Relaxed structures: MnNi3

In MnNi3, one Ni atom in 24 was replaced by W or Re. All runs used one cell of 32 atoms, in which the atoms and the lattice relaxed.

W substituting for Ni in MnNi3 (Pm-3m), 1 in 24, spin-polarized, relaxed in PBEsol:
{"group": "P4/mmm", "cell": {"a": 7.044, "c": 7.045}, "sites": [["Mn", "4j", 0.2548, 0.2548, 0], ["Mn", "4k", 0.2503, 0.2503, 0.5], ["Ni", "1b", 0, 0, 0.5], ["Ni", "1c", 0.5, 0.5, 0], ["Ni", "1d", 0.5, 0.5, 0.5], ["Ni", "2e", 0, 0.5, 0.5], ["Ni", "2f", 0, 0.5, 0], ["Ni", "8s", 0, 0.2539, 0.2509], ["Ni", "8t", 0.2506, 0.5, 0.2509], ["W", "1a", 0, 0, 0]]}

Re substituting for Ni in MnNi3 (Pm-3m), 1 in 24, spin-polarized, relaxed in PBEsol (doubtful):
{"group": "P4/mmm", "cell": {"a": 7.013, "c": 7.071}, "sites": [["Mn", "4j", 0.251, 0.251, 0], ["Mn", "4k", 0.2508, 0.2508, 0.5], ["Ni", "1b", 0, 0, 0.5], ["Ni", "1c", 0.5, 0.5, 0], ["Ni", "1d", 0.5, 0.5, 0.5], ["Ni", "2e", 0, 0.5, 0.5], ["Ni", "2f", 0, 0.5, 0], ["Ni", "8s", 0, 0.2529, 0.2524], ["Ni", "8t", 0.2504, 0.5, 0.2497], ["Re", "1a", 0, 0, 0]]}
